Crystal record: Co2Sn3 (P-3m1)

This crystal was built from Co2Ga3 (P-3m1) by replacing Ga by Sn.

Method
The geometry is from r2SCAN (VASP, 450 eV cutoff) under symmetry constraints. Single-point runs followed with the hybrid HSE06 (VASP) and RPA@r2SCAN (VASP). Values from PBEsol (GPAW) follow a separate relaxation.

Computing times, on virtual CPUs of a shared AMD EPYC server
Method | k-points | One run
r2SCAN (VASP) | 12×12×8 | not given
r2SCAN (GPAW) | 12×12×8 | 5.2 min on 8 CPUs
PBEsol (GPAW) | 12×12×8 | 2.4 min on 6 CPUs
MS2 (VASP) | 12×12×8 | not given
OFR2 (VASP) | 12×12×8 | not given
HSE06 (VASP) | 10×10×6 | not given
RPA@r2SCAN (VASP) | n/a | not given
PBEsol+DMFT (w2dynamics) | 12×12×8 | not given
One run is the wall time to compute the 5-atom cell from scratch, at fixed geometry with those k-points, plus any analysis of its bands, orbitals and charges, which differs between methods. HSE06 (VASP) takes its exact exchange from every second k-point along each axis. The RPA's time for a cell covers about twenty starts of its program, on the primitive cell and several k-meshes, which count as one run. DMFT's k-points and times are for primitive cells, which can have fewer atoms, and one run covers its bands and all the iterations of its loop.

The properties listed below are for a state with no moment on Co. The RPA's numerical error is about 5 meV per atom in a crystal with a clear gap and 15 in one without, or at times three times that, so it doesn't resolve smaller differences. Its formation energies count from magnetic elements whose own energies can be 0.1 to 0.2 eV per atom off. HSE06 tends to make a metal's bands too wide and its moments too large, so a GGA is often nearer to measurement. The density of states is a broadened average over interpolated bands, and can be 20% or more from the value at the Fermi level itself.

Properties
Formation energy (eV/atom): r2SCAN gives 0.149, PBEsol gives −0.065, RPA@r2SCAN gives 0.003
Volume per atom (Å³): r2SCAN gives 17.54, PBEsol gives 17.29
Density of states at E_F (states/eV per atom): r2SCAN gives 0.45, HSE06 gives 0.28, PBEsol gives 0.51

It has no band gap in r2SCAN, and the states at the Fermi level are mainly Co d. It has none in HSE06 either. Dynamical mean-field theory (PBEsol+DMFT in w2dynamics; U = 7.3 eV and J = 0.88 eV on Co d) describes the paramagnet at 600 K. Such results depend on U and J. The paramagnet is a Fermi liquid. It has a mass enhancement of 1.3 and no large unscreened d moment.

Stability
At 0 K, the machine-learned potential SevenNet-0 finds no imaginary vibration in a supercell of 40 atoms. In r2SCAN it is unstable against its elements.

Structure
The crystal is trigonal (P-3m1). Its primitive cell in extended XYZ format, in Å:
5
Lattice="0 2.1999 -3.8103 0 2.1999 3.8103 5.2326 0 0" pbc="T T T"
Co 0.803 2.2 1.27
Co 4.429 2.2 -1.27
Sn 0 0 0
Sn 3.418 2.2 1.27
Sn 1.815 2.2 -1.27